Relaxed structures: Mo3ReS4Se4

In Mo3ReS4Se4, one Se atom in 12 (site 3 of 4) was replaced by Te or I. All runs used one cell of 36 atoms, in which the atoms and the lattice relaxed.

Mo3ReS4Se4 (P3m1), relaxed in r2SCAN+D3(BJ):
{"group": "P3m1", "cell": {"a": 3.234, "c": 25.166}, "sites": [["Mo", "1a", 0, 0, 0.8799], ["Mo", "1b", "1/3", "2/3", 0.1313], ["Mo", "1b", "1/3", "2/3", 0.618], ["Re", "1a", 0, 0, 0.3696], ["S", "1a", 0, 0, 0.1917], ["S", "1a", 0, 0, 0.5575], ["S", "1b", "1/3", "2/3", 0.3119], ["S", "1b", "1/3", "2/3", 0.9403], ["Se", "1a", 0, 0, 0.0641], ["Se", "1a", 0, 0, 0.6853], ["Se", "1b", "1/3", "2/3", 0.4377], ["Se", "1b", "1/3", "2/3", 0.8127]]}

Mo3ReS4Se4 (P3m1), relaxed in rVV10:
{"group": "P3m1", "cell": {"a": 3.281, "c": 25.425}, "sites": [["Mo", "1a", 0, 0, 0.8804], ["Mo", "1b", "1/3", "2/3", 0.1313], ["Mo", "1b", "1/3", "2/3", 0.6182], ["Re", "1a", 0, 0, 0.3687], ["S", "1a", 0, 0, 0.1919], ["S", "1a", 0, 0, 0.5574], ["S", "1b", "1/3", "2/3", 0.3106], ["S", "1b", "1/3", "2/3", 0.941], ["Se", "1a", 0, 0, 0.0634], ["Se", "1a", 0, 0, 0.6862], ["Se", "1b", "1/3", "2/3", 0.4384], ["Se", "1b", "1/3", "2/3", 0.8125]]}

Mo3ReS4Se4 (P3m1), relaxed in HSE06+D3(BJ):
{"group": "P3m1", "cell": {"a": 3.162, "c": 24.304}, "sites": [["Mo", "1a", 0, 0, 0.1204], ["Mo", "1b", "1/3", "2/3", 0.381], ["Mo", "1b", "1/3", "2/3", 0.8696], ["Re", "1a", 0, 0, 0.6304], ["S", "1a", 0, 0, 0.4438], ["S", "1a", 0, 0, 0.807], ["S", "1b", "1/3", "2/3", 0.0578], ["S", "1b", "1/3", "2/3", 0.6909], ["Se", "1a", 0, 0, 0.3113], ["Se", "1a", 0, 0, 0.9392], ["Se", "1b", "1/3", "2/3", 0.19], ["Se", "1b", "1/3", "2/3", 0.5586]]}

Te substituting for Se (site 3 of 4) in Mo3ReS4Se4 (P3m1), 1 in 12, relaxed in r2SCAN+D3(BJ):
{"group": "P31m", "cell": {"a": 5.624, "c": 25.278}, "sites": [["Mo", "1a", 0, 0, 0.1223], ["Mo", "2b", "1/3", "2/3", 0.1225], ["Mo", "3c", 0, 0.3334, 0.3827], ["Mo", "3c", 0, 0.3369, 0.8655], ["Re", "1a", 0, 0, 0.6292], ["Re", "2b", "1/3", "2/3", 0.6292], ["S", "1a", 0, 0, 0.4428], ["S", "1a", 0, 0, 0.8068], ["S", "2b", "1/3", "2/3", 0.4428], ["S", "2b", "1/3", "2/3", 0.8052], ["S", "3c", 0, 0.3332, 0.6864], ["S", "3c", 0, 0.3343, 0.0625], ["Se", "1a", 0, 0, 0.3159], ["Se", "2b", "1/3", "2/3", 0.3159], ["Se", "2b", "1/3", "2/3", 0.9325], ["Se", "3c", 0, 0.333, 0.1892], ["Se", "3c", 0, 0.3334, 0.5622], ["Te", "1a", 0, 0, 0.9413]]}

Te substituting for Se (site 3 of 4) in Mo3ReS4Se4 (P3m1), 1 in 12, relaxed in rVV10:
{"group": "P31m", "cell": {"a": 5.706, "c": 25.523}, "sites": [["Mo", "1a", 0, 0, 0.8781], ["Mo", "2b", "1/3", "2/3", 0.8778], ["Mo", "3c", 0, 0.6633, 0.1346], ["Mo", "3c", 0, 0.6666, 0.6173], ["Re", "1a", 0, 0, 0.3701], ["Re", "2b", "1/3", "2/3", 0.37], ["S", "1a", 0, 0, 0.1936], ["S", "1a", 0, 0, 0.557], ["S", "2b", "1/3", "2/3", 0.1951], ["S", "2b", "1/3", "2/3", 0.557], ["S", "3c", 0, 0.6656, 0.9381], ["S", "3c", 0, 0.6668, 0.3125], ["Se", "1a", 0, 0, 0.6849], ["Se", "2b", "1/3", "2/3", 0.0669], ["Se", "2b", "1/3", "2/3", 0.6849], ["Se", "3c", 0, 0.6666, 0.4387], ["Se", "3c", 0, 0.6669, 0.8104], ["Te", "1a", 0, 0, 0.0579]]}

Te substituting for Se (site 3 of 4) in Mo3ReS4Se4 (P3m1), 1 in 12, relaxed in HSE06+D3(BJ):
{"group": "P31m", "cell": {"a": 5.493, "c": 24.395}, "sites": [["Mo", "1a", 0, 0, 0.8777], ["Mo", "2b", "1/3", "2/3", 0.8774], ["Mo", "3c", 0, 0.6632, 0.1334], ["Mo", "3c", 0, 0.6666, 0.6184], ["Re", "1a", 0, 0, 0.3706], ["Re", "2b", "1/3", "2/3", 0.3706], ["S", "1a", 0, 0, 0.1945], ["S", "1a", 0, 0, 0.556], ["S", "2b", "1/3", "2/3", 0.1959], ["S", "2b", "1/3", "2/3", 0.556], ["S", "3c", 0, 0.6652, 0.9398], ["S", "3c", 0, 0.6668, 0.3106], ["Se", "1a", 0, 0, 0.6877], ["Se", "2b", "1/3", "2/3", 0.0637], ["Se", "2b", "1/3", "2/3", 0.6877], ["Se", "3c", 0, 0.6666, 0.4416], ["Se", "3c", 0, 0.6671, 0.8082], ["Te", "1a", 0, 0, 0.0551]]}

I substituting for Se (site 3 of 4) in Mo3ReS4Se4 (P3m1), 1 in 12, relaxed in r2SCAN+D3(BJ):
{"group": "P31m", "cell": {"a": 5.617, "c": 25.353}, "sites": [["I", "1a", 0, 0, 0.9445], ["Mo", "1a", 0, 0, 0.1228], ["Mo", "2b", "1/3", "2/3", 0.1229], ["Mo", "3c", 0, 0.3332, 0.3825], ["Mo", "3c", 0, 0.3452, 0.8649], ["Re", "1a", 0, 0, 0.6288], ["Re", "2b", "1/3", "2/3", 0.6289], ["S", "1a", 0, 0, 0.4425], ["S", "1a", 0, 0, 0.8079], ["S", "2b", "1/3", "2/3", 0.4425], ["S", "2b", "1/3", "2/3", 0.8041], ["S", "3c", 0, 0.3331, 0.686], ["S", "3c", 0, 0.3343, 0.063], ["Se", "1a", 0, 0, 0.3159], ["Se", "2b", "1/3", "2/3", 0.3159], ["Se", "2b", "1/3", "2/3", 0.933], ["Se", "3c", 0, 0.3333, 0.5618], ["Se", "3c", 0, 0.3334, 0.1895]]}

I substituting for Se (site 3 of 4) in Mo3ReS4Se4 (P3m1), 1 in 12, relaxed in rVV10:
{"group": "P31m", "cell": {"a": 5.698, "c": 25.623}, "sites": [["I", "1a", 0, 0, 0.9452], ["Mo", "1a", 0, 0, 0.1226], ["Mo", "2b", "1/3", "2/3", 0.1227], ["Mo", "3c", 0, 0.3332, 0.3825], ["Mo", "3c", 0, 0.3456, 0.8647], ["Re", "1a", 0, 0, 0.6295], ["Re", "2b", "1/3", "2/3", 0.6295], ["S", "1a", 0, 0, 0.4427], ["S", "1a", 0, 0, 0.8077], ["S", "2b", "1/3", "2/3", 0.4427], ["S", "2b", "1/3", "2/3", 0.8036], ["S", "3c", 0, 0.3331, 0.687], ["S", "3c", 0, 0.3343, 0.0626], ["Se", "1a", 0, 0, 0.3151], ["Se", "2b", "1/3", "2/3", 0.3151], ["Se", "2b", "1/3", "2/3", 0.9335], ["Se", "3c", 0, 0.3332, 0.5608], ["Se", "3c", 0, 0.3334, 0.1901]]}

I substituting for Se (site 3 of 4) in Mo3ReS4Se4 (P3m1), 1 in 12, relaxed in HSE06+D3(BJ):
{"group": "P31m", "cell": {"a": 5.485, "c": 24.484}, "sites": [["I", "1a", 0, 0, 0.9471], ["Mo", "1a", 0, 0, 0.1228], ["Mo", "2b", "1/3", "2/3", 0.123], ["Mo", "3c", 0, 0.3333, 0.3813], ["Mo", "3c", 0, 0.3447, 0.8663], ["Re", "1a", 0, 0, 0.629], ["Re", "2b", "1/3", "2/3", 0.6291], ["S", "1a", 0, 0, 0.4435], ["S", "1a", 0, 0, 0.8066], ["S", "2b", "1/3", "2/3", 0.4435], ["S", "2b", "1/3", "2/3", 0.8033], ["S", "3c", 0, 0.3331, 0.6889], ["S", "3c", 0, 0.3348, 0.0608], ["Se", "1a", 0, 0, 0.3122], ["Se", "2b", "1/3", "2/3", 0.3122], ["Se", "2b", "1/3", "2/3", 0.9372], ["Se", "3c", 0, 0.3332, 0.5579], ["Se", "3c", 0, 0.3333, 0.1921]]}
